Relaxed structures: Pt3AuZn4

A uniaxial stress strained Pt3AuZn4 along [100]. Positive strain is tensile. The atoms and the rest of the lattice relaxed, so that the only stress is the imposed one.

Pt3AuZn4 (P4/mmm), relaxed in PBEsol (VASP):
{"group": "P4/mmm", "cell": {"a": 2.847, "c": 14.144}, "sites": [["Au", "1b", 0, 0, 0.5], ["Pt", "1a", 0, 0, 0], ["Pt", "2g", 0, 0, 0.2451], ["Zn", "2h", 0.5, 0.5, 0.1218], ["Zn", "2h", 0.5, 0.5, 0.3652]]}

Pt3AuZn4 (P4/mmm), +0.5% uniaxial strain along [100], relaxed in r2SCAN (VASP):
{"group": "Pmmm", "cell": {"a": 2.87, "b": 2.886, "c": 14.101}, "sites": [["Au", "1c", 0, 0, 0.5], ["Pt", "1a", 0, 0, 0], ["Pt", "2q", 0, 0, 0.245], ["Zn", "2t", 0.5, 0.5, 0.1216], ["Zn", "2t", 0.5, 0.5, 0.3647]]}

Pt3AuZn4 (P4/mmm), +0.5% uniaxial strain along [100], relaxed in PBEsol (VASP):
{"group": "Pmmm", "cell": {"a": 2.846, "b": 2.862, "c": 14.095}, "sites": [["Au", "1c", 0, 0, 0.5], ["Pt", "1a", 0, 0, 0], ["Pt", "2q", 0, 0, 0.2451], ["Zn", "2t", 0.5, 0.5, 0.1219], ["Zn", "2t", 0.5, 0.5, 0.3653]]}

Pt3AuZn4 (P4/mmm), +1% uniaxial strain along [100], relaxed in r2SCAN (VASP):
{"group": "Pmmm", "cell": {"a": 2.868, "b": 2.9, "c": 14.058}, "sites": [["Au", "1c", 0, 0, 0.5], ["Pt", "1a", 0, 0, 0], ["Pt", "2q", 0, 0, 0.245], ["Zn", "2t", 0.5, 0.5, 0.1217], ["Zn", "2t", 0.5, 0.5, 0.3647]]}

Pt3AuZn4 (P4/mmm), +1% uniaxial strain along [100], relaxed in PBEsol (VASP):
{"group": "Pmmm", "cell": {"a": 2.845, "b": 2.876, "c": 14.046}, "sites": [["Au", "1c", 0, 0, 0.5], ["Pt", "1a", 0, 0, 0], ["Pt", "2q", 0, 0, 0.2452], ["Zn", "2t", 0.5, 0.5, 0.1219], ["Zn", "2t", 0.5, 0.5, 0.3654]]}

Pt3AuZn4 (P4/mmm), +1.5% uniaxial strain along [100], relaxed in r2SCAN (VASP):
{"group": "Pmmm", "cell": {"a": 2.865, "b": 2.915, "c": 14.018}, "sites": [["Au", "1c", 0, 0, 0.5], ["Pt", "1a", 0, 0, 0], ["Pt", "2q", 0, 0, 0.2451], ["Zn", "2t", 0.5, 0.5, 0.1217], ["Zn", "2t", 0.5, 0.5, 0.3649]]}

Pt3AuZn4 (P4/mmm), +1.5% uniaxial strain along [100], relaxed in PBEsol (VASP):
{"group": "Pmmm", "cell": {"a": 2.844, "b": 2.89, "c": 13.999}, "sites": [["Au", "1c", 0, 0, 0.5], ["Pt", "1a", 0, 0, 0], ["Pt", "2q", 0, 0, 0.2452], ["Zn", "2t", 0.5, 0.5, 0.1219], ["Zn", "2t", 0.5, 0.5, 0.3655]]}

Pt3AuZn4 (P4/mmm), +1.5% uniaxial strain along [100], other dimensions held, relaxed in r2SCAN (VASP):
{"group": "Pmmm", "cell": {"a": 2.872, "b": 2.915, "c": 14.146}, "sites": [["Au", "1c", 0, 0, 0.5], ["Pt", "1a", 0, 0, 0], ["Pt", "2q", 0, 0, 0.2447], ["Zn", "2t", 0.5, 0.5, 0.1214], ["Zn", "2t", 0.5, 0.5, 0.3641]]}

Pt3AuZn4 (P4/mmm), +1.5% uniaxial strain along [100], other dimensions held, relaxed in PBEsol (VASP):
{"group": "Pmmm", "cell": {"a": 2.847, "b": 2.89, "c": 14.144}, "sites": [["Au", "1c", 0, 0, 0.5], ["Pt", "1a", 0, 0, 0], ["Pt", "2q", 0, 0, 0.2449], ["Zn", "2t", 0.5, 0.5, 0.1217], ["Zn", "2t", 0.5, 0.5, 0.3648]]}
